Relaxed structures: La2CrAl3

In La2CrAl3, one Cr atom in 6 was replaced by Mn, Mo or W. All runs used one cell of 36 atoms, in which the atoms and the lattice relaxed.

La2CrAl3 (P63/mmc), spin-polarized, relaxed in PBEsol:
{"group": "P6_3/mmc", "cell": {"a": 5.706, "c": 9.051}, "sites": [["Al", "6h", 0.1615, 0.323, 0.25], ["Cr", "2a", 0, 0, 0], ["La", "4f", "1/3", "2/3", 0.5548]]}

La2CrAl3 (P63/mmc), spin-polarized, relaxed in r2SCAN+rVV10:
{"group": "P6_3/mmc", "cell": {"a": 5.82, "c": 9.121}, "sites": [["Al", "6h", 0.1634, 0.3268, 0.25], ["Cr", "2a", 0, 0, 0], ["La", "4f", "1/3", "2/3", 0.5653]]}

Mn substituting for Cr in La2CrAl3 (P63/mmc), 1 in 6, spin-polarized, relaxed in r2SCAN:
{"group": "P-31m", "cell": {"a": 10.13, "c": 9.123}, "sites": [["Al", "6k", 0, 0.1634, 0.751], ["Al", "12l", 0.1697, 0.503, 0.7498], ["Cr", "1b", 0, 0, 0.5], ["Cr", "2c", "1/3", "2/3", 0], ["Cr", "2d", "1/3", "2/3", 0.5], ["La", "6k", 0, 0.3328, 0.433], ["La", "6k", 0, 0.3335, 0.0663], ["Mn", "1a", 0, 0, 0]]}

Mn substituting for Cr in La2CrAl3 (P63/mmc), 1 in 6, spin-polarized, relaxed in PBEsol:
{"group": "P-31m", "cell": {"a": 9.888, "c": 9.023}, "sites": [["Al", "6k", 0, 0.1611, 0.7512], ["Al", "12l", 0.1716, 0.5051, 0.75], ["Cr", "1b", 0, 0, 0.5], ["Cr", "2c", "1/3", "2/3", 0], ["Cr", "2d", "1/3", "2/3", 0.5], ["La", "6k", 0, 0.3334, 0.054], ["La", "6k", 0, 0.3335, 0.4438], ["Mn", "1a", 0, 0, 0]]}

Mn substituting for Cr in La2CrAl3 (P63/mmc), 1 in 6, spin-polarized, relaxed in r2SCAN+rVV10:
{"group": "P-31m", "cell": {"a": 10.09, "c": 9.097}, "sites": [["Al", "6k", 0, 0.1636, 0.7511], ["Al", "12l", 0.1695, 0.5028, 0.7498], ["Cr", "1b", 0, 0, 0.5], ["Cr", "2c", "1/3", "2/3", 0], ["Cr", "2d", "1/3", "2/3", 0.5], ["La", "6k", 0, 0.3328, 0.433], ["La", "6k", 0, 0.3336, 0.0663], ["Mn", "1a", 0, 0, 0]]}

Mo substituting for Cr in La2CrAl3 (P63/mmc), 1 in 6, spin-polarized, relaxed in r2SCAN:
{"group": "P-31m", "cell": {"a": 10.07, "c": 9.203}, "sites": [["Al", "6k", 0, 0.1612, 0.752], ["Al", "12l", 0.1712, 0.504, 0.7491], ["Cr", "1b", 0, 0, 0.5], ["Cr", "2c", "1/3", "2/3", 0], ["Cr", "2d", "1/3", "2/3", 0.5], ["La", "6k", 0, 0.3289, 0.0569], ["La", "6k", 0, 0.3334, 0.4392], ["Mo", "1a", 0, 0, 0]]}

Mo substituting for Cr in La2CrAl3 (P63/mmc), 1 in 6, spin-polarized, relaxed in PBEsol:
{"group": "P-31m", "cell": {"a": 9.879, "c": 9.079}, "sites": [["Al", "6k", 0, 0.1616, 0.75], ["Al", "12l", 0.1718, 0.505, 0.7494], ["Cr", "1b", 0, 0, 0.5], ["Cr", "2c", "1/3", "2/3", 0], ["Cr", "2d", "1/3", "2/3", 0.5], ["La", "6k", 0, 0.3311, 0.0533], ["La", "6k", 0, 0.3333, 0.4444], ["Mo", "1a", 0, 0, 0]]}

Mo substituting for Cr in La2CrAl3 (P63/mmc), 1 in 6, spin-polarized, relaxed in r2SCAN+rVV10:
{"group": "P-31m", "cell": {"a": 10.028, "c": 9.18}, "sites": [["Al", "6k", 0, 0.1616, 0.7516], ["Al", "12l", 0.171, 0.5038, 0.7492], ["Cr", "1b", 0, 0, 0.5], ["Cr", "2c", "1/3", "2/3", 0], ["Cr", "2d", "1/3", "2/3", 0.5], ["La", "6k", 0, 0.329, 0.057], ["La", "6k", 0, 0.3336, 0.4392], ["Mo", "1a", 0, 0, 0]]}

W substituting for Cr in La2CrAl3 (P63/mmc), 1 in 6, spin-polarized, relaxed in r2SCAN:
{"group": "P-31m", "cell": {"a": 10.073, "c": 9.193}, "sites": [["Al", "6k", 0, 0.1609, 0.2473], ["Al", "12l", 0.1714, 0.504, 0.2508], ["Cr", "1b", 0, 0, 0.5], ["Cr", "2c", "1/3", "2/3", 0], ["Cr", "2d", "1/3", "2/3", 0.5], ["La", "6k", 0, 0.3287, 0.9432], ["La", "6k", 0, 0.3336, 0.5603], ["W", "1a", 0, 0, 0]]}

W substituting for Cr in La2CrAl3 (P63/mmc), 1 in 6, spin-polarized, relaxed in PBEsol:
{"group": "P-31m", "cell": {"a": 9.883, "c": 9.072}, "sites": [["Al", "6k", 0, 0.1615, 0.7505], ["Al", "12l", 0.1719, 0.505, 0.7493], ["Cr", "1b", 0, 0, 0.5], ["Cr", "2c", "1/3", "2/3", 0], ["Cr", "2d", "1/3", "2/3", 0.5], ["La", "6k", 0, 0.3311, 0.0534], ["La", "6k", 0, 0.3333, 0.4447], ["W", "1a", 0, 0, 0]]}

W substituting for Cr in La2CrAl3 (P63/mmc), 1 in 6, spin-polarized, relaxed in r2SCAN+rVV10:
{"group": "P-31m", "cell": {"a": 10.032, "c": 9.171}, "sites": [["Al", "6k", 0, 0.1613, 0.7525], ["Al", "12l", 0.1711, 0.5038, 0.7492], ["Cr", "1b", 0, 0, 0.5], ["Cr", "2c", "1/3", "2/3", 0], ["Cr", "2d", "1/3", "2/3", 0.5], ["La", "6k", 0, 0.3289, 0.0569], ["La", "6k", 0, 0.3336, 0.4397], ["W", "1a", 0, 0, 0]]}
